Relaxed structures: Sn2SSe3

One point defect at a time was put into Sn2SSe3: S vacancy (site 1 of 2); Sn-on-S antisite (site 1 of 2). The perfect cell has 36 atoms. Its lattice was held, and the atoms relaxed.

Sn2SSe3 (P3m1), relaxed in rVV10:
{"group": "P3m1", "cell": {"a": 3.889, "c": 24.062}, "sites": [["S", "1a", 0, 0, 0.1825], ["S", "1a", 0, 0, 0.9382], ["Se", "1a", 0, 0, 0.4314], ["Se", "1a", 0, 0, 0.6872], ["Se", "1c", "2/3", "1/3", 0.0659], ["Se", "1c", "2/3", "1/3", 0.3103], ["Se", "1c", "2/3", "1/3", 0.5665], ["Se", "1c", "2/3", "1/3", 0.8221], ["Sn", "1b", "1/3", "2/3", 0.2432], ["Sn", "1b", "1/3", "2/3", 0.499], ["Sn", "1b", "1/3", "2/3", 0.7549], ["Sn", "1b", "1/3", "2/3", 0.999]]}

Sn2SSe3 (P3m1), relaxed in r2SCAN+D3(BJ)-ATM:
{"group": "P3m1", "cell": {"a": 3.787, "c": 24.825}, "sites": [["S", "1a", 0, 0, 0.0586], ["S", "1a", 0, 0, 0.8136], ["Se", "1a", 0, 0, 0.3099], ["Se", "1a", 0, 0, 0.565], ["Se", "1c", "2/3", "1/3", 0.1821], ["Se", "1c", "2/3", "1/3", 0.4371], ["Se", "1c", "2/3", "1/3", 0.6924], ["Se", "1c", "2/3", "1/3", 0.9374], ["Sn", "1b", "1/3", "2/3", 0.001], ["Sn", "1b", "1/3", "2/3", 0.2459], ["Sn", "1b", "1/3", "2/3", 0.501], ["Sn", "1b", "1/3", "2/3", 0.756]]}

A neutral S vacancy (site 1 of 2) in Sn2SSe3 (P3m1), 36-atom cell, relaxed in r2SCAN+D3(BJ):
35
Lattice="5.6758 -3.2769 0 5.6758 3.2769 0 0 0 24.6043" pbc="T T T"
Sn 1.888 -0.897 0.002
Sn 9.464 -0.897 0.002
Se 3.808 -1.982 1.563
Se 7.544 -1.982 1.563
Se 5.676 1.285 1.59
S 3.357 0.126 4.531
S 7.995 0.126 4.531
Sn 5.676 -1.293 5.454
Sn 3.517 2.013 6.215
Sn 7.835 2.013 6.215
Se 5.676 0.86 7.214
Se 1.725 0.919 7.672
Se 9.627 0.919 7.672
Se 3.79 -0.124 10.687
Se 7.561 -0.124 10.687
Se 5.676 3.14 10.696
Sn 5.676 -1.209 12.278
Sn 3.784 2.06 12.278
Sn 7.568 2.06 12.278
Se 1.892 0.976 13.861
Se 5.676 0.977 13.87
Se 9.46 0.976 13.861
Se 5.676 -3.26 16.977
Se 3.783 0.018 16.977
Se 7.569 0.018 16.977
Sn 1.892 -1.068 18.566
Sn 5.676 -1.068 18.564
Sn 9.459 -1.068 18.566
Se 3.784 -2.152 20.15
Se 7.567 -2.152 20.15
Se 5.676 1.123 20.148
S 5.676 -3.109 23.16
S 3.78 0.198 23.171
S 7.572 0.198 23.171
Sn 5.676 -0.901 24.576

A neutral S vacancy (site 1 of 2) in Sn2SSe3 (P3m1), 36-atom cell, relaxed in rVV10:
35
Lattice="5.8335 -3.368 0 5.8335 3.368 0 0 0 24.0616" pbc="T T T"
Se 3.936 -2.036 1.579
Se 7.731 -2.036 1.579
Se 5.834 1.314 1.622
S 3.449 0.149 4.372
S 8.218 0.149 4.372
Sn 5.834 -1.27 5.271
Sn 3.618 2.088 6.091
Sn 8.049 2.088 6.091
Se 5.834 0.901 7.116
Se 1.751 0.98 7.555
Se 9.916 0.98 7.555
Se 3.899 -0.143 10.375
Se 7.768 -0.143 10.375
Se 5.834 3.202 10.392
Sn 5.834 -1.253 12.005
Sn 3.888 2.102 12.01
Sn 7.779 2.102 12.01
Se 1.944 0.993 13.628
Se 5.834 0.994 13.642
Se 9.723 0.993 13.628
Se 5.834 -3.361 16.54
Se 3.884 0.01 16.539
Se 7.783 0.01 16.539
Sn 1.945 -1.102 18.17
Sn 5.834 -1.101 18.161
Sn 9.722 -1.102 18.17
Se 3.892 -2.207 19.789
Se 7.775 -2.207 19.789
Se 5.834 1.152 19.784
S 5.834 -3.223 22.566
S 3.879 0.199 22.585
S 7.789 0.199 22.585
Sn 5.834 -0.935 24.001
Sn 1.935 -0.929 24.056
Sn 9.732 -0.929 24.056

A neutral S vacancy (site 1 of 2) in Sn2SSe3 (P3m1), 36-atom cell, relaxed in r2SCAN+D3(BJ)-ATM:
35
Lattice="5.6807 -3.2798 0 5.6807 3.2798 0 0 0 24.825" pbc="T T T"
Se 3.808 -1.98 1.56
Se 7.554 -1.98 1.56
Se 5.681 1.291 1.584
S 3.356 0.114 4.586
S 8.006 0.114 4.586
Sn 5.681 -1.305 5.519
Sn 3.518 2.002 6.272
Sn 7.844 2.002 6.272
Se 5.681 0.853 7.27
Se 1.729 0.906 7.733
Se 9.632 0.906 7.733
Se 3.793 -0.126 10.8
Se 7.568 -0.126 10.8
Se 5.681 3.143 10.809
Sn 5.681 -1.211 12.392
Sn 3.787 2.061 12.392
Sn 7.575 2.061 12.392
Se 1.894 0.975 13.975
Se 5.681 0.977 13.983
Se 9.468 0.975 13.975
Se 5.681 -3.255 17.142
Se 3.786 0.025 17.142
Se 7.575 0.025 17.142
Sn 1.894 -1.062 18.731
Sn 5.681 -1.062 18.73
Sn 9.468 -1.062 18.731
Se 3.788 -2.148 20.315
Se 7.574 -2.148 20.315
Se 5.681 1.131 20.314
S 5.681 -3.103 23.377
S 3.784 0.203 23.388
S 7.578 0.203 23.388
Sn 1.89 -0.893 24.821
Sn 5.681 -0.897 24.796
Sn 9.472 -0.893 24.821

A neutral Sn-on-S antisite (site 1 of 2) in Sn2SSe3 (P3m1), 36-atom cell, relaxed in r2SCAN+D3(BJ):
36
Lattice="5.6758 -3.2769 0 5.6758 3.2769 0 0 0 24.6043" pbc="T T T"
Se 7.646 -2.131 1.666
Se 9.489 1.035 1.676
Se 5.633 1.16 1.676
Sn 5.808 -3.192 3.344
S 3.575 -0.561 4.654
S 6.97 0.113 4.654
Sn 9.316 -1.167 5.69
Sn 5.44 -0.971 6.336
Sn 7.547 1.933 6.336
Se 7.503 -2.213 7.477
Se 9.408 0.884 7.781
Se 5.461 1.165 7.781
Se 5.682 -3.264 10.748
Se 3.776 0.006 10.741
Se 7.561 0.003 10.741
Sn 1.893 -1.083 12.336
Sn 5.677 -1.083 12.336
Sn 9.457 -1.085 12.327
Se 3.787 -2.176 13.914
Se 7.574 -2.172 13.919
Se 5.677 1.105 13.914
Se 5.726 -3.239 16.969
Se 3.837 0.04 16.972
Se 7.621 0.039 16.972
Sn 1.946 -1.052 18.558
Sn 5.73 -1.052 18.558
Sn 9.515 -1.052 18.561
Se 3.841 -2.141 20.145
Se 7.622 -2.144 20.141
Se 5.734 1.134 20.145
S 5.755 -3.222 23.133
S 7.672 0.015 23.141
S 3.841 0.096 23.141
Sn 9.573 -1.018 24.522
Sn 5.751 -1.059 24.553
Sn 1.951 -1.031 24.553

A neutral Sn-on-S antisite (site 1 of 2) in Sn2SSe3 (P3m1), 36-atom cell, relaxed in rVV10:
36
Lattice="5.8335 -3.368 0 5.8335 3.368 0 0 0 24.0616" pbc="T T T"
Se 9.749 1.004 1.635
Se 5.736 1.219 1.635
Se 7.905 -2.163 1.666
Sn 5.978 -3.276 3.299
S 3.609 -0.6 4.556
S 7.11 0.071 4.556
Sn 9.492 -1.247 5.561
Sn 5.544 -1.007 6.293
Sn 7.725 1.95 6.293
Se 7.681 -2.292 7.433
Se 9.64 0.858 7.739
Se 5.555 1.198 7.739
Se 5.848 -3.351 10.471
Se 3.879 0.009 10.454
Se 7.773 0.001 10.454
Sn 1.951 -1.11 12.095
Sn 5.839 -1.109 12.095
Sn 9.725 -1.112 12.077
Se 3.9 -2.234 13.705
Se 7.796 -2.226 13.711
Se 5.841 1.141 13.705
Se 5.9 -3.321 16.503
Se 7.855 0.049 16.506
Se 3.962 0.056 16.506
Sn 2.019 -1.072 18.131
Sn 5.907 -1.07 18.131
Sn 9.798 -1.07 18.137
Se 3.967 -2.189 19.757
Se 7.857 -2.191 19.751
Se 5.913 1.176 19.757
S 5.937 -3.299 22.45
S 7.918 0.026 22.499
S 3.974 0.122 22.499
Sn 9.887 -1.019 23.834
Sn 5.95 -1.097 23.944
Sn 2.017 -1.021 23.944

A neutral Sn-on-S antisite (site 1 of 2) in Sn2SSe3 (P3m1), 36-atom cell, relaxed in r2SCAN+D3(BJ)-ATM:
36
Lattice="5.6807 -3.2798 0 5.6807 3.2798 0 0 0 24.825" pbc="T T T"
Se 7.646 -2.136 1.666
Se 9.494 1.035 1.678
Se 5.635 1.158 1.678
Sn 5.816 -3.193 3.34
S 3.589 -0.565 4.709
S 6.979 0.124 4.709
Sn 9.334 -1.161 5.752
Sn 5.446 -0.961 6.393
Sn 7.564 1.931 6.393
Se 7.507 -2.216 7.521
Se 9.423 0.892 7.845
Se 5.477 1.168 7.845
Se 5.691 -3.265 10.863
Se 3.784 0.009 10.857
Se 7.573 0.006 10.857
Sn 9.47 -1.083 12.444
Sn 1.9 -1.081 12.452
Sn 5.687 -1.081 12.452
Se 3.795 -2.175 14.031
Se 7.584 -2.172 14.036
Se 5.686 1.108 14.031
Se 5.723 -3.247 17.135
Se 3.832 0.035 17.137
Se 7.62 0.035 17.137
Sn 1.939 -1.058 18.724
Sn 5.726 -1.058 18.724
Sn 9.514 -1.058 18.727
Se 7.62 -2.151 20.307
Se 3.836 -2.148 20.311
Se 5.73 1.13 20.311
S 5.757 -3.227 23.352
S 7.68 0.009 23.358
S 3.84 0.101 23.358
Sn 9.583 -1.018 24.741
Sn 5.753 -1.058 24.771
Sn 1.952 -1.035 24.771
